Relaxed structures: In4GaAlN6

In In4GaAlN6, every Al atom was replaced by B, Sc or Y. Each began in the structure of In4GaAlN6, and the atoms and the lattice relaxed within its symmetry.

In4GaBN6 (Cm), relaxed in PBEsol (Quantum ESPRESSO):
{"group": "Cm", "cell": {"a": 5.734, "b": 9.961, "c": 5.281, "beta": 90.01}, "sites": [["B", "2a", 0.3395, 0, 0.9882], ["Ga", "2a", 0.1452, 0.5, 0.4871], ["In", "4b", 0.1797, 0.1554, 0.4876], ["In", "4b", 0.3283, 0.3369, 0.985], ["N", "2a", 0.0962, 0.5, 0.8596], ["N", "2a", 0.359, 0, 0.2903], ["N", "4b", 0.2009, 0.1331, 0.8944], ["N", "4b", 0.3212, 0.3444, 0.3925]]}

In4GaScN6 (Cm), relaxed in PBEsol (Quantum ESPRESSO):
{"group": "Cm", "cell": {"a": 5.991, "b": 10.39, "c": 5.568, "beta": 90.16}, "sites": [["Ga", "2a", 0.1663, 0.5, 0.5092], ["In", "4b", 0.1684, 0.1655, 0.5116], ["In", "4b", 0.328, 0.337, 0.0122], ["N", "2a", 0.1585, 0.5, 0.1585], ["N", "2a", 0.359, 0, 0.6348], ["N", "4b", 0.1696, 0.1627, 0.1237], ["N", "4b", 0.3224, 0.3448, 0.6232], ["Sc", "2a", 0.3394, 0, 0.0121]]}

In4GaYN6 (Cm), relaxed in PBEsol (Quantum ESPRESSO):
{"group": "Cm", "cell": {"a": 6.089, "b": 10.537, "c": 5.62, "beta": 90.07}, "sites": [["Ga", "2a", 0.3289, 0, 0.4917], ["In", "4b", 0.1703, 0.1631, 0.9871], ["In", "4b", 0.3363, 0.3314, 0.4885], ["N", "2a", 0.1431, 0.5, 0.3903], ["N", "2a", 0.3208, 0, 0.837], ["N", "4b", 0.1788, 0.1549, 0.3733], ["N", "4b", 0.339, 0.3283, 0.8713], ["Y", "2a", 0.1585, 0.5, 0.9846]]}

In4GaScN6 (Cm), held on the lattice of In4GaAlN6, relaxed in r2SCAN (VASP):
{"group": "Cm", "cell": {"a": 5.908, "b": 10.254, "c": 5.484, "beta": 90.05}, "sites": [["Ga", "2a", 0.1666, 0.5, 0.5096], ["In", "4b", 0.1687, 0.1655, 0.5124], ["In", "4b", 0.3277, 0.3372, 0.0119], ["N", "2a", 0.1593, 0.5, 0.1601], ["N", "2a", 0.3597, 0, 0.6334], ["N", "4b", 0.169, 0.1631, 0.1235], ["N", "4b", 0.3219, 0.3452, 0.6223], ["Sc", "2a", 0.3398, 0, 0.0127]]}

In4GaScN6 (Cm), held on the lattice of In4GaAlN6, relaxed in PBEsol (Quantum ESPRESSO):
{"group": "Cm", "cell": {"a": 5.885, "b": 10.211, "c": 5.473, "beta": 90.06}, "sites": [["Ga", "2a", 0.1667, 0.5, 0.5096], ["In", "4b", 0.169, 0.1654, 0.5121], ["In", "4b", 0.3275, 0.3371, 0.0117], ["N", "2a", 0.1585, 0.5, 0.1592], ["N", "2a", 0.3593, 0, 0.6347], ["N", "4b", 0.1691, 0.1628, 0.1238], ["N", "4b", 0.3225, 0.3448, 0.6227], ["Sc", "2a", 0.3394, 0, 0.0121]]}
